Relaxed structures: Bi

The crystal structure of Bi was changed from Pm-3m to R-3m, bcc, fcc or hcp. The composition was held, and the atoms and the lattice relaxed within each structure's symmetry.

Bi (Fm-3m), unstable to distortion according to a learned potential, relaxed in PBE (VASP):
{"group": "Fm-3m", "cell": {"a": 5.024}, "sites": [["Bi", "4a", 0, 0, 0]]}
